Computed properties of Pd5PtAg4 (P2/m)

Pd5PtAg4 was derived from Pd3Ag2 (R-3m) by replacing 16.7% of the Pd by Pt in an ordered pattern.

How was it computed?
Structure relaxed by r2SCAN in a DFT program. Relaxed separately: the hybrid HSE06, PBEsol and the machine-learned potential PET-MAD-S 1.6.

Computing times, on virtual CPUs of a shared Intel Xeon server
Method | k-points | One run
r2SCAN | 11×6×3 | 2.4 min on 2 CPUs
PBEsol | 11×6×3 | 3.4 min on 1 CPU
r2SCAN+rVV10 | 11×6×3 | 2.5 min on 1 CPU
HSE06 | 10×6×3 | 2.3 min on 8 CPUs
PET-MAD-S 1.6 | n/a | 1 s on 1 CPU
One run is the wall time to compute the 10-atom cell from scratch, at fixed geometry with those k-points, plus any analysis of its bands, orbitals and charges, which differs between methods.

HSE06 tends to make a metal's bands too wide and its moments too large, so a GGA is often nearer to measurement. The density of states is a broadened average over interpolated bands, and can be 20% or more from the value at the Fermi level itself.

What does the calculation predict?
Property | r2SCAN | HSE06 | PBEsol | PET-MAD-S 1.6
Formation energy (eV/atom) | −0.029 | −0.045 | −0.018 | −0.032
Volume per atom (Å³) | 15.76 | 15.87 | 15.32 | 15.85
Bulk modulus (GPa) | n/a | n/a | 173 | 133
Density of states within 0.4 eV of E_F (states/eV per atom) | 0.93 | 0.65 | 0.98 | n/a
Shear modulus (GPa) | n/a | n/a | 54 | 42
Debye temperature from elasticity (K) | n/a | n/a | 279 | 248

It has no band gap in r2SCAN, and the states at the Fermi level are mainly Pd d. It has none in HSE06 either.

What is known of its stability?
At 0 K, r2SCAN finds no imaginary vibration at the zone centre. Its r2SCAN energy of mixing from Pd3Ag2 and Pt3Ag2 in the R-3m structure is −8 meV/atom.

Where are the atoms?
data_Pd5PtAg4
_symmetry_space_group_name_H-M 'P2/m'
_symmetry_Int_Tables_number 10
_cell_length_a 4.853
_cell_length_b 2.805
_cell_length_c 11.679
_cell_angle_alpha 90
_cell_angle_beta 97.61
_cell_angle_gamma 90
loop_
_atom_site_label
_atom_site_fract_x
_atom_site_fract_y
_atom_site_fract_z
Pt1 0 0 0
Pd1 0.5 0.5 0
Pd2 0.1023 0.5 0.8049
Pd3 0.3975 0 0.1957
Ag1 0.2017 0 0.605
Ag2 0.2983 0.5 0.3955